Relaxed structures from a DFT study of interstitial Cr in HfO2 (P42/nmc)

They can include metastable forms and reference structures, such as a clean host or a free molecule. Learned potentials proposed many of the starting structures, and made any amorphous part.

A periodic cell (CrHf20O40, charge +4, atomic moments summing to 1.8 μB), relaxed in r2SCAN:
61
Lattice="3.5764 7.1528 -5.2019 3.5764 7.1528 5.2019 7.1528 -3.5764 -5.2019" pbc="T T T"
O 9.735 2.615 -7.908
O 8.034 4.535 -7.556
Hf 6.264 4.534 -6.471
Hf 9.792 4.488 -6.483
O 6.294 6.498 -5.71
O 6.276 2.679 -5.399
O 9.819 2.704 -5.386
O 9.824 6.286 -5.375
O 13.481 9.892 -5.322
O 7.973 4.504 -4.955
O 11.654 8.109 -4.973
O 8.115 0.888 -4.94
O 4.559 4.51 -4.946
O 8.016 8.065 -4.823
Cr 6.249 8.044 -4.435
Hf 4.609 2.651 -3.961
Hf 8.038 2.706 -3.965
Hf 11.637 6.319 -3.982
Hf 7.844 -0.794 -3.836
Hf 4.26 6.141 -3.773
Hf 8.255 6.177 -3.823
Hf 11.62 9.834 -3.835
Hf 8.249 9.95 -3.784
O 6.256 6.649 -3.194
O 6.256 9.435 -3.187
O 2.729 2.686 -3.06
O 6.168 -0.869 -2.785
O 6.363 2.67 -2.767
O 9.713 2.686 -2.76
O 9.931 6.215 -2.782
O 9.92 9.896 -2.715
O 4.586 0.965 -2.43
O 7.978 4.65 -2.351
O 7.993 11.56 -2.35
O 8.114 0.69 -2.331
O 4.517 4.543 -2.34
O 4.373 8.013 -2.264
O 8.148 8.044 -2.29
O 11.628 7.977 -2.344
Hf 2.684 0.897 -1.895
Hf 6.326 0.872 -1.329
Hf 2.666 4.427 -1.264
Hf 9.763 4.486 -1.319
Hf 6.258 8.042 -1.294
Hf 9.863 8.037 -1.272
Hf 6.241 4.346 -1.218
Hf 6.273 11.743 -1.209
O 2.615 2.452 -0.499
O 6.293 6.199 -0.455
O 6.28 9.888 -0.447
O 9.854 6.232 -0.179
O 6.19 2.619 -0.126
O 8.026 4.397 0.22
O 4.388 4.438 0.255
O 8.01 8.032 0.255
O 4.547 8.059 0.277
O 0.905 0.878 0.406
Hf 8.032 6.194 1.207
Hf 4.314 6.29 1.267
O 6.211 6.251 2.136
O 4.354 7.952 2.796

A periodic cell (CrHf20O40, charge +4, atomic moments summing to 3.6 μB), relaxed in r2SCAN:
61
Lattice="3.5764 7.1528 -5.2019 3.5764 7.1528 5.2019 7.1528 -3.5764 -5.2019" pbc="T T T"
O 9.785 2.689 -7.909
O 7.965 4.531 -7.591
Hf 9.652 4.519 -6.488
Hf 6.199 4.555 -6.484
O 6.003 6.512 -5.672
O 6.297 2.716 -5.424
O 9.818 2.756 -5.365
O 13.514 9.838 -5.367
O 9.879 6.267 -5.345
O 8.1 0.977 -4.963
O 4.539 4.437 -4.968
O 7.95 4.602 -4.99
O 11.658 8.112 -4.967
O 8.043 8.043 -4.887
O 4.254 8.045 -4.359
Cr 6.152 8.045 -4.436
Hf 4.614 2.63 -3.962
Hf 8.026 2.802 -3.965
Hf 11.682 6.334 -3.977
Hf 7.894 -0.703 -3.855
Hf 4.321 6.069 -3.816
Hf 8.284 6.265 -3.777
Hf 11.657 9.839 -3.837
Hf 8.242 9.876 -3.809
O 6.258 6.609 -3.133
O 6.255 9.478 -3.129
O 2.761 2.662 -3.019
O 6.212 -0.961 -2.767
O 6.344 2.695 -2.789
O 9.703 2.653 -2.77
O 9.98 6.242 -2.764
O 9.922 9.867 -2.749
O 4.602 0.893 -2.459
O 8.03 4.614 -2.375
O 11.69 8.009 -2.368
O 7.992 11.572 -2.376
O 8.068 0.717 -2.316
O 4.513 4.534 -2.33
O 8.208 8.036 -2.34
Hf 2.695 0.885 -1.87
O 4.449 8.006 -1.808
Hf 6.298 0.857 -1.288
Hf 6.274 4.354 -1.254
Hf 9.787 4.482 -1.268
Hf 6.421 8.029 -1.255
Hf 9.943 8.061 -1.282
Hf 2.686 4.469 -1.236
Hf 6.246 11.706 -1.241
O 2.398 2.436 -0.47
O 6.41 6.164 -0.426
O 6.279 9.878 -0.397
O 6.216 2.645 -0.156
O 9.875 6.271 -0.197
O 4.339 4.402 0.248
O 8.108 4.384 0.21
O 8.057 8.036 0.225
O 4.664 8.015 0.368
Hf 8.056 6.187 1.207
Hf 4.292 6.216 1.324
O 6.223 6.25 2.155
O 4.36 7.923 2.824

A periodic cell (CrHf20O40, charge +2, atomic moments summing to 1.8 μB), relaxed in r2SCAN:
61
Lattice="3.5764 7.1528 -5.2019 3.5764 7.1528 5.2019 7.1528 -3.5764 -5.2019" pbc="T T T"
O 9.85 2.767 -8.09
O 8.031 4.47 -7.588
Hf 9.891 4.473 -6.569
Hf 6.266 4.436 -6.503
O 6.278 6.212 -5.565
O 6.212 2.647 -5.497
O 9.887 2.716 -5.497
O 9.794 6.268 -5.484
O 13.522 9.834 -5.502
O 8.035 0.959 -5.04
O 4.491 4.405 -5.03
O 8.064 4.402 -5.041
O 11.583 8.108 -4.984
O 4.697 8.043 -4.748
O 7.826 8.048 -4.748
Hf 7.997 -0.755 -3.987
Hf 8.049 2.681 -3.952
Hf 4.415 6.118 -3.984
Hf 8.1 6.117 -3.988
Hf 8.105 9.974 -3.986
Hf 4.499 2.689 -3.87
Hf 11.623 6.362 -3.869
Hf 11.624 9.834 -3.886
Cr 6.262 8.046 -3.472
O 6.255 6.079 -3.03
O 6.266 10.012 -3.029
O 6.299 -1.002 -2.878
O 2.678 2.58 -2.913
O 9.807 2.63 -2.888
O 6.291 2.733 -2.889
O 9.798 6.367 -2.878
O 9.822 9.749 -2.888
O 8.027 0.887 -2.405
O 4.424 4.435 -2.417
O 8.073 4.476 -2.407
O 11.643 8.048 -2.385
O 8.099 11.658 -2.417
O 4.544 0.897 -2.234
O 4.701 8.028 -2.189
O 7.821 8.063 -2.187
Hf 2.685 0.894 -1.373
Hf 6.232 4.445 -1.385
Hf 9.782 8.041 -1.367
Hf 6.292 11.648 -1.384
Hf 6.333 0.895 -1.315
Hf 2.679 4.502 -1.303
Hf 9.767 4.468 -1.315
Hf 6.26 8.047 -0.815
O 2.672 2.727 -0.362
O 6.154 2.683 -0.3
O 9.882 6.247 -0.281
O 6.305 6.149 -0.228
O 6.217 9.945 -0.227
O 8.089 4.408 0.217
O 4.455 4.535 0.172
O 8.035 8.013 0.391
O 4.486 8.08 0.392
Hf 8.052 6.155 1.331
Hf 4.446 6.251 1.331
O 6.266 6.361 2.288
O 4.402 8.043 2.969

A periodic cell (CrHf20O40, charge +2, atomic moments summing to 3.5 μB), relaxed in r2SCAN:
61
Lattice="3.5764 7.1528 -5.2019 3.5764 7.1528 5.2019 7.1528 -3.5764 -5.2019" pbc="T T T"
O 9.855 2.761 -8.081
O 8.034 4.465 -7.581
Hf 9.895 4.465 -6.559
Hf 6.279 4.412 -6.486
O 6.213 2.636 -5.478
O 9.89 2.713 -5.482
O 6.264 6.189 -5.538
O 9.774 6.262 -5.469
O 13.544 9.834 -5.48
O 8.03 0.963 -5.028
O 4.468 4.37 -5.028
O 8.071 4.382 -5.033
O 11.591 8.106 -4.978
O 4.723 8.044 -4.718
O 7.811 8.036 -4.719
Hf 7.987 -0.721 -3.962
Hf 4.414 6.059 -3.98
Hf 8.107 6.067 -3.972
Hf 8.108 10.02 -3.977
Hf 8.049 2.673 -3.919
Hf 11.623 6.361 -3.857
Hf 11.625 9.828 -3.875
Hf 4.491 2.666 -3.837
Cr 6.267 8.044 -3.483
O 6.255 5.943 -2.976
O 6.265 10.157 -2.98
O 6.295 -0.998 -2.866
O 2.662 2.564 -2.889
O 9.816 2.612 -2.869
O 6.285 2.75 -2.87
O 9.792 6.37 -2.869
O 9.821 9.754 -2.874
O 7.99 0.908 -2.395
O 4.393 4.421 -2.41
O 8.108 4.453 -2.402
O 11.639 8.049 -2.374
O 8.134 11.669 -2.411
O 4.538 0.923 -2.216
O 4.697 8.038 -2.169
O 7.82 8.078 -2.167
Hf 6.231 4.462 -1.389
Hf 9.776 8.038 -1.355
Hf 6.293 11.62 -1.388
Hf 2.684 0.889 -1.341
Hf 6.314 0.9 -1.284
Hf 2.668 4.507 -1.287
Hf 9.78 4.451 -1.288
Hf 6.258 8.044 -0.81
O 2.692 2.738 -0.333
O 6.136 2.675 -0.275
O 9.9 6.239 -0.266
O 6.322 6.157 -0.206
O 6.199 9.927 -0.202
O 8.08 4.398 0.219
O 4.48 4.557 0.175
O 8.045 8.005 0.405
O 4.475 8.078 0.407
Hf 8.047 6.144 1.338
Hf 4.453 6.259 1.358
O 6.28 6.385 2.307
O 4.405 8.034 2.987

A periodic cell (CrHf20O40), relaxed in r2SCAN:
61
Lattice="3.5764 7.1528 -5.2019 3.5764 7.1528 5.2019 7.1528 -3.5764 -5.2019" pbc="T T T"
O 9.838 2.714 -8.102
O 8.053 4.478 -7.578
Hf 9.889 4.487 -6.558
Hf 6.284 4.422 -6.511
O 6.261 6.206 -5.568
O 6.233 2.64 -5.514
O 9.863 2.726 -5.512
O 9.792 6.268 -5.488
O 13.495 9.831 -5.512
O 8.072 0.948 -5.008
O 4.5 4.413 -5.029
O 8.024 4.417 -5.008
O 11.563 8.09 -4.957
O 7.878 8.043 -4.785
Hf 8.054 -0.801 -3.964
Hf 4.46 6.171 -3.983
Hf 8.049 6.168 -3.964
Hf 8.057 9.926 -3.989
Hf 4.464 2.693 -3.89
Hf 8.049 2.685 -3.941
Hf 11.614 6.329 -3.883
Hf 11.622 9.836 -3.899
Cr 6.262 8.04 -3.365
O 6.248 6.028 -2.957
O 6.295 -0.938 -2.878
O 2.658 2.582 -2.915
O 9.833 2.63 -2.917
O 6.265 2.729 -2.918
O 9.81 6.293 -2.877
O 9.829 9.795 -2.902
O 6.275 10.05 -2.944
O 8.028 0.937 -2.366
O 4.407 4.405 -2.405
O 8.076 4.423 -2.366
O 11.621 8.034 -2.374
O 8.115 11.686 -2.407
O 4.521 0.912 -2.237
O 4.582 8.026 -2.229
O 7.939 8.042 -2.228
Hf 6.214 4.456 -1.392
Hf 9.784 8.031 -1.357
Hf 6.312 11.642 -1.389
Hf 2.687 0.896 -1.311
Hf 6.314 0.895 -1.31
Hf 2.663 4.524 -1.311
Hf 9.788 4.472 -1.311
Hf 6.26 8.051 -0.971
O 2.686 2.74 -0.36
O 6.179 2.69 -0.311
O 6.296 6.165 -0.252
O 9.881 6.25 -0.284
O 6.223 9.935 -0.243
O 8.104 4.43 0.242
O 4.445 4.532 0.174
O 1.069 0.9 0.417
O 8.059 8.022 0.368
O 4.459 8.075 0.367
Hf 8.066 6.192 1.319
Hf 4.482 6.253 1.311
O 6.288 6.35 2.282
O 4.429 8.016 2.967

A periodic cell (CrHf20O40, atomic moments summing to 1.8 μB), relaxed in r2SCAN:
61
Lattice="3.5764 7.1528 -5.2019 3.5764 7.1528 5.2019 7.1528 -3.5764 -5.2019" pbc="T T T"
O 9.828 2.73 -8.074
O 8.04 4.482 -7.546
Hf 9.888 4.476 -6.568
Hf 6.287 4.431 -6.473
O 6.235 2.638 -5.494
O 9.864 2.726 -5.494
O 6.253 6.228 -5.535
O 9.807 6.246 -5.475
O 13.464 9.83 -5.478
O 8.078 0.944 -4.965
O 4.48 4.413 -4.995
O 8.022 4.419 -4.967
O 7.959 8.038 -4.879
O 11.587 8.07 -4.931
Hf 8.085 9.933 -3.952
Hf 8.024 -0.798 -3.924
Hf 4.469 2.672 -3.883
Hf 8.049 2.682 -3.896
Hf 4.437 6.162 -3.95
Hf 8.073 6.161 -3.925
Hf 11.619 6.3 -3.894
Hf 11.625 9.835 -3.898
Cr 6.261 8.048 -3.656
O 6.267 -0.951 -2.863
O 2.656 2.567 -2.915
O 9.838 2.602 -2.896
O 6.26 2.757 -2.895
O 6.249 5.96 -2.92
O 9.831 6.31 -2.863
O 9.844 9.782 -2.872
O 6.272 10.122 -2.913
O 4.385 4.401 -2.372
O 8.137 11.688 -2.374
O 4.528 0.927 -2.312
O 7.986 0.938 -2.328
O 8.115 4.423 -2.329
O 4.589 8.04 -2.332
O 7.933 8.043 -2.33
O 11.635 8.031 -2.343
Hf 2.685 0.895 -1.352
Hf 6.225 4.47 -1.376
Hf 9.786 8.04 -1.367
Hf 6.299 11.627 -1.375
Hf 6.266 0.898 -1.267
Hf 2.659 4.51 -1.271
Hf 9.833 4.469 -1.268
Hf 6.261 8.05 -1.079
O 2.696 2.713 -0.329
O 6.21 2.689 -0.276
O 6.29 6.205 -0.263
O 9.868 6.271 -0.272
O 6.23 9.892 -0.259
O 4.465 4.528 0.208
O 0.987 0.902 0.322
O 8.083 4.448 0.27
O 8.046 8.031 0.292
O 4.474 8.066 0.291
Hf 8.056 6.221 1.307
Hf 4.476 6.272 1.317
O 6.289 6.367 2.285
O 4.419 8.007 2.89

A periodic cell (CrHf20O40, charge +6, atomic moments summing to 1.8 μB), relaxed in r2SCAN:
61
Lattice="3.5764 7.1528 -5.2019 3.5764 7.1528 5.2019 7.1528 -3.5764 -5.2019" pbc="T T T"
O 9.83 2.62 -7.907
O 8.03 4.495 -7.632
Hf 6.213 4.496 -6.531
Hf 9.678 4.568 -6.464
O 5.879 6.534 -5.595
O 6.293 2.67 -5.418
O 9.808 2.78 -5.374
O 13.599 9.89 -5.356
O 9.816 6.352 -5.332
O 8.122 0.985 -5.018
O 4.545 4.369 -5.027
O 7.91 4.63 -5.045
O 11.71 8.152 -5.021
O 7.789 8.034 -4.888
Cr 6.088 8.026 -4.374
O 4.352 8.014 -4.182
Hf 8.008 2.825 -4.019
Hf 11.707 6.385 -4.005
Hf 7.896 -0.656 -3.891
Hf 4.6 2.575 -3.945
Hf 4.346 5.95 -3.851
Hf 8.305 6.24 -3.772
Hf 11.675 9.836 -3.809
Hf 8.247 9.908 -3.791
O 6.246 6.668 -3.12
O 6.263 9.389 -3.136
O 2.738 2.658 -2.963
O 6.219 -0.927 -2.786
O 6.373 2.623 -2.774
O 9.655 2.664 -2.771
O 9.995 6.167 -2.77
O 9.919 9.932 -2.731
O 8.141 0.661 -2.353
O 4.576 0.89 -2.44
O 4.543 4.47 -2.388
O 7.945 4.643 -2.435
O 8.237 8.014 -2.375
O 11.65 8.018 -2.416
O 7.959 11.551 -2.424
Hf 2.662 0.855 -1.869
O 4.467 8.069 -1.745
Hf 6.36 0.862 -1.397
Hf 9.722 4.449 -1.381
Hf 2.674 4.53 -1.285
Hf 9.942 8.006 -1.267
Hf 6.235 4.295 -1.206
Hf 6.439 8.003 -1.219
Hf 6.27 11.728 -1.212
O 2.234 2.331 -0.407
O 6.319 6.136 -0.393
O 6.295 9.859 -0.366
O 9.914 6.191 -0.194
O 6.118 2.552 -0.128
O 8.049 4.333 0.148
O 4.286 4.368 0.196
O 8.071 7.973 0.221
O 4.598 8.045 0.386
Hf 8.046 6.122 1.207
Hf 4.284 6.216 1.318
O 6.233 6.181 2.213
O 4.35 7.829 2.807

A periodic cell (CrHf20O40, charge +1, atomic moments summing to 0.9 μB), relaxed in r2SCAN:
61
Lattice="3.5764 7.1528 -5.2019 3.5764 7.1528 5.2019 7.1528 -3.5764 -5.2019" pbc="T T T"
O 9.832 2.73 -8.087
O 8.04 4.48 -7.571
Hf 9.877 4.479 -6.558
Hf 6.277 4.438 -6.494
O 6.238 2.645 -5.5
O 9.862 2.716 -5.501
O 6.265 6.219 -5.546
O 9.787 6.269 -5.482
O 13.501 9.827 -5.497
O 8.057 0.94 -4.998
O 4.49 4.408 -5.003
O 8.042 4.421 -4.999
O 11.583 8.09 -4.964
O 7.884 8.046 -4.797
Hf 7.997 -0.792 -3.952
Hf 4.417 6.144 -3.965
Hf 8.1 6.153 -3.954
Hf 8.104 9.947 -3.966
Hf 4.483 2.668 -3.879
Hf 8.049 2.68 -3.941
Hf 11.633 6.327 -3.887
Hf 11.625 9.833 -3.891
Cr 6.262 8.047 -3.48
O 6.253 6.085 -2.983
O 6.268 10.009 -2.982
O 6.267 -0.941 -2.871
O 2.671 2.596 -2.91
O 9.819 2.633 -2.895
O 6.279 2.731 -2.896
O 9.829 6.307 -2.872
O 9.841 9.786 -2.884
O 8.023 0.903 -2.369
O 4.421 4.433 -2.391
O 8.077 4.461 -2.37
O 11.634 8.037 -2.368
O 8.103 11.661 -2.392
O 4.521 0.925 -2.262
O 4.592 8.044 -2.265
O 7.93 8.051 -2.263
Hf 6.227 4.456 -1.377
Hf 9.797 8.035 -1.356
Hf 6.296 11.637 -1.376
Hf 2.685 0.894 -1.333
Hf 6.304 0.898 -1.31
Hf 2.669 4.499 -1.293
Hf 9.795 4.466 -1.31
Hf 6.261 8.047 -1.001
O 2.684 2.719 -0.342
O 6.175 2.69 -0.294
O 6.297 6.179 -0.254
O 9.888 6.245 -0.28
O 6.225 9.914 -0.253
O 8.09 4.425 0.237
O 4.456 4.531 0.199
O 8.05 8.018 0.339
O 4.47 8.075 0.339
O 1.064 0.892 0.404
Hf 8.041 6.189 1.314
Hf 4.462 6.271 1.321
O 6.273 6.345 2.29
O 4.425 8.017 2.94

A periodic cell (CrHf20O40, charge +1, atomic moments summing to 2.7 μB), relaxed in r2SCAN:
61
Lattice="3.5764 7.1528 -5.2019 3.5764 7.1528 5.2019 7.1528 -3.5764 -5.2019" pbc="T T T"
O 9.78 2.71 -8.063
O 7.978 4.47 -7.582
Hf 9.779 4.438 -6.568
Hf 6.256 4.476 -6.458
O 6.325 6.321 -5.565
O 6.241 2.633 -5.513
O 9.877 2.718 -5.472
O 13.469 9.792 -5.488
O 9.882 6.158 -5.429
O 4.54 4.447 -5.018
O 8.01 4.415 -5.003
O 8.142 0.914 -4.947
O 8.255 8.026 -4.87
O 11.531 8.069 -4.919
Hf 8.122 9.931 -4.005
Hf 7.936 -0.779 -3.869
Hf 4.496 2.692 -3.911
Hf 8.054 2.671 -3.922
Hf 4.354 6.147 -3.931
Hf 8.126 6.15 -3.941
Hf 11.605 6.32 -3.861
Hf 11.589 9.836 -3.91
Cr 6.285 8.04 -3.667
O 6.231 6.084 -3.04
O 6.26 9.989 -3.016
O 2.679 2.617 -2.927
O 9.822 2.611 -2.884
O 6.276 2.805 -2.93
O 9.822 9.735 -2.886
O 6.212 -0.934 -2.811
O 9.824 6.318 -2.823
O 4.393 4.453 -2.406
O 8.106 4.479 -2.354
O 8.11 11.65 -2.41
O 7.989 0.902 -2.329
O 4.548 0.956 -2.338
O 7.858 8.019 -2.322
O 11.622 8.007 -2.316
O 4.505 8.037 -2.157
Hf 2.702 0.903 -1.478
Hf 6.223 4.469 -1.443
Hf 9.741 8.049 -1.398
Hf 6.282 11.642 -1.414
Hf 2.656 4.461 -1.262
Hf 6.251 0.85 -1.197
Hf 9.802 4.496 -1.228
Hf 6.202 8.057 -0.985
O 2.788 2.622 -0.354
O 6.27 2.758 -0.311
O 6.339 6.17 -0.295
O 6.24 9.938 -0.278
O 9.856 6.314 -0.233
O 4.452 4.523 0.169
O 8.18 4.448 0.275
O 8 8.049 0.289
O 4.619 8.046 0.434
O 0.916 0.909 0.461
Hf 4.443 6.23 1.311
Hf 8.042 6.219 1.283
O 6.267 6.359 2.266
O 4.408 8.044 2.971

A periodic cell (CrHf20O40, charge +3, atomic moments summing to 2.7 μB), relaxed in r2SCAN:
61
Lattice="3.5764 7.1528 -5.2019 3.5764 7.1528 5.2019 7.1528 -3.5764 -5.2019" pbc="T T T"
O 9.75 2.639 -7.921
O 8.015 4.52 -7.529
Hf 6.257 4.528 -6.466
Hf 9.786 4.476 -6.479
O 6.278 6.514 -5.755
O 6.286 2.682 -5.401
O 9.807 2.688 -5.397
O 9.853 6.245 -5.371
O 13.439 9.847 -5.347
O 8.118 0.863 -4.917
O 4.561 4.516 -4.944
O 7.972 4.508 -4.924
O 11.615 8.097 -4.943
O 8.171 8.047 -4.782
Cr 6.256 8.046 -4.53
Hf 4.625 2.678 -3.953
Hf 8.043 2.689 -3.951
Hf 11.621 6.294 -3.992
Hf 7.842 -0.829 -3.795
Hf 4.273 6.178 -3.794
Hf 8.249 6.198 -3.793
Hf 11.621 9.833 -3.834
Hf 8.239 9.914 -3.798
O 6.254 6.607 -3.212
O 6.26 9.484 -3.209
O 2.727 2.683 -3.096
O 6.149 -0.896 -2.761
O 6.356 2.709 -2.781
O 9.73 2.653 -2.777
O 9.942 6.254 -2.76
O 9.913 9.875 -2.723
O 4.598 0.972 -2.428
O 8.066 0.718 -2.304
O 4.508 4.537 -2.336
O 8.025 4.635 -2.312
O 4.382 8.04 -2.257
O 8.135 8.045 -2.263
O 11.65 7.993 -2.322
O 8.006 11.562 -2.34
Hf 2.683 0.895 -1.947
Hf 6.284 0.869 -1.253
Hf 2.679 4.419 -1.262
Hf 9.806 4.492 -1.25
Hf 6.258 8.045 -1.328
Hf 9.877 8.043 -1.272
Hf 6.262 4.369 -1.249
Hf 6.252 11.722 -1.245
O 2.656 2.429 -0.55
O 6.308 6.207 -0.473
O 6.234 9.884 -0.469
O 9.819 6.27 -0.171
O 6.231 2.668 -0.147
O 4.382 4.427 0.257
O 8.057 4.415 0.256
O 4.536 8.031 0.277
O 7.997 8.061 0.27
O 0.766 0.892 0.426
Hf 8.046 6.221 1.203
Hf 4.307 6.262 1.258
O 6.21 6.256 2.104
O 4.341 7.963 2.78

A periodic cell (CrHf20O40, charge +5, atomic moments summing to 0.9 μB), relaxed in r2SCAN:
61
Lattice="3.5764 7.1528 -5.2019 3.5764 7.1528 5.2019 7.1528 -3.5764 -5.2019" pbc="T T T"
O 9.728 2.602 -7.875
O 8.045 4.544 -7.567
Hf 6.276 4.523 -6.464
Hf 9.795 4.503 -6.466
O 6.312 6.522 -5.733
O 6.282 2.673 -5.38
O 9.812 2.708 -5.371
O 9.801 6.325 -5.356
O 13.517 9.931 -5.281
O 7.97 4.506 -4.961
O 11.683 8.13 -4.99
O 8.117 0.882 -4.948
O 4.567 4.515 -4.944
O 7.951 8.072 -4.819
Cr 6.25 8.041 -4.478
Hf 4.623 2.638 -3.962
Hf 8.04 2.702 -3.972
Hf 11.632 6.337 -3.987
Hf 7.841 -0.779 -3.822
Hf 8.261 6.161 -3.811
Hf 11.619 9.833 -3.812
Hf 4.252 6.118 -3.733
Hf 8.255 9.971 -3.744
O 6.258 6.697 -3.229
O 6.255 9.385 -3.222
O 2.729 2.687 -3.083
O 6.173 -0.86 -2.77
O 9.928 6.208 -2.765
O 6.383 2.668 -2.74
O 9.698 2.691 -2.734
O 9.927 9.912 -2.68
O 4.599 0.98 -2.435
O 7.948 4.676 -2.359
O 11.618 7.97 -2.355
O 8.148 0.668 -2.34
O 4.517 4.539 -2.341
O 4.363 8.008 -2.285
O 8.158 8.055 -2.305
O 7.993 11.562 -2.35
Hf 2.685 0.896 -1.957
Hf 6.355 0.879 -1.362
Hf 9.734 4.479 -1.352
Hf 2.655 4.432 -1.255
Hf 6.257 8.043 -1.292
Hf 9.864 8.021 -1.256
Hf 6.222 4.322 -1.185
Hf 6.294 11.768 -1.177
O 2.599 2.425 -0.523
O 6.271 6.197 -0.474
O 6.298 9.89 -0.465
O 9.874 6.194 -0.159
O 6.153 2.581 -0.085
O 7.994 4.377 0.204
O 8.024 8.014 0.245
O 4.378 4.431 0.257
O 4.524 8.078 0.262
O 0.973 0.869 0.403
Hf 8.036 6.178 1.203
Hf 4.301 6.302 1.26
O 6.21 6.253 2.114
O 4.342 7.942 2.785

A periodic cell (CrHf20O40, charge +5, atomic moments summing to 2.7 μB), relaxed in r2SCAN:
61
Lattice="3.5764 7.1528 -5.2019 3.5764 7.1528 5.2019 7.1528 -3.5764 -5.2019" pbc="T T T"
O 9.811 2.668 -7.93
O 8 4.53 -7.622
Hf 6.208 4.55 -6.52
Hf 9.674 4.544 -6.487
O 5.944 6.5 -5.62
O 6.286 2.713 -5.437
O 9.817 2.764 -5.385
O 9.834 6.332 -5.364
O 13.552 9.875 -5.38
O 8.093 1.007 -5.024
O 4.516 4.401 -5.011
O 7.942 4.613 -5.031
O 11.69 8.135 -5.021
O 7.85 8.051 -4.938
Cr 6.118 8.055 -4.35
O 4.331 8.035 -4.337
Hf 4.609 2.605 -3.964
Hf 8.026 2.818 -4.005
Hf 11.704 6.369 -3.994
Hf 7.896 -0.659 -3.929
Hf 4.334 6.012 -3.856
Hf 8.288 6.254 -3.807
Hf 11.677 9.844 -3.849
Hf 8.26 9.906 -3.819
O 6.252 6.649 -3.112
O 6.256 9.433 -3.126
O 2.761 2.655 -2.996
O 6.24 -0.949 -2.807
O 6.36 2.657 -2.795
O 9.694 2.689 -2.785
O 9.978 6.206 -2.797
O 9.934 9.901 -2.761
O 4.597 0.875 -2.469
O 8.122 0.708 -2.381
O 4.534 4.511 -2.374
O 7.975 4.643 -2.423
O 8.223 8.042 -2.388
O 11.678 8.01 -2.415
O 7.977 11.559 -2.418
Hf 2.703 0.881 -1.834
O 4.463 8.02 -1.776
Hf 6.354 0.862 -1.386
Hf 9.751 4.479 -1.358
Hf 2.685 4.498 -1.272
Hf 9.943 8.057 -1.304
Hf 6.253 4.333 -1.23
Hf 6.436 8.017 -1.237
Hf 6.264 11.723 -1.235
O 2.319 2.436 -0.431
O 6.354 6.158 -0.398
O 6.273 9.87 -0.394
O 6.162 2.589 -0.16
O 9.895 6.246 -0.224
O 4.332 4.399 0.209
O 8.074 4.369 0.162
O 8.069 8.012 0.204
O 4.608 8.043 0.374
Hf 8.05 6.165 1.206
Hf 4.306 6.234 1.312
O 6.23 6.23 2.193
O 4.379 7.9 2.828

A periodic cell (CrHf20O40, charge +6), relaxed in r2SCAN:
61
Lattice="3.5764 7.1528 -5.2019 3.5764 7.1528 5.2019 7.1528 -3.5764 -5.2019" pbc="T T T"
O 9.719 2.589 -7.786
O 8.025 4.477 -7.672
Hf 6.212 4.491 -6.587
Hf 9.688 4.545 -6.531
O 6.309 6.682 -5.912
O 6.282 2.651 -5.391
O 9.831 2.898 -5.266
O 9.907 6.255 -5.336
O 7.851 4.644 -5.076
O 11.577 8.234 -5.073
O 13.439 9.874 -5.145
O 8.202 0.876 -4.991
O 4.652 4.578 -4.991
Cr 6.26 7.956 -4.824
O 8.063 8.031 -4.757
O 4.477 8.009 -4.612
Hf 7.999 2.832 -4.057
Hf 11.655 6.494 -4.082
Hf 4.651 2.723 -3.937
Hf 7.887 -0.789 -3.773
Hf 8.196 9.946 -3.825
Hf 11.602 9.865 -3.806
Hf 4.256 6.143 -3.701
Hf 8.363 6.191 -3.737
O 6.278 6.705 -3.417
O 6.292 9.318 -3.313
O 2.724 2.906 -3.013
O 6.134 -0.894 -2.782
O 6.375 2.613 -2.772
O 10.113 5.94 -2.765
O 9.51 2.615 -2.692
O 9.837 9.938 -2.691
O 7.935 4.624 -2.452
Hf 2.507 0.894 -2.445
O 4.494 0.97 -2.369
O 4.554 4.537 -2.37
O 11.543 8.011 -2.446
O 7.887 11.559 -2.401
O 8.1 0.554 -2.289
O 8.228 7.836 -2.266
O 4.41 7.987 -2.03
Hf 6.282 0.882 -1.371
Hf 9.707 4.424 -1.283
Hf 2.663 4.476 -1.312
Hf 6.35 8.053 -1.314
Hf 6.264 4.337 -1.246
Hf 9.919 8.012 -1.213
Hf 6.211 11.797 -1.179
O 2.552 2.214 -0.645
O 6.347 6.199 -0.556
O 6.203 9.922 -0.436
O 9.862 6.217 -0.154
O 6.094 2.644 -0.131
O 8.005 4.368 0.134
O 4.187 4.398 0.207
O 7.942 8.073 0.313
O 4.962 8.051 0.942
Hf 8.036 6.156 1.139
Hf 4.157 6.159 1.414
O 6.202 6.036 2.085
O 4.304 7.309 3.282
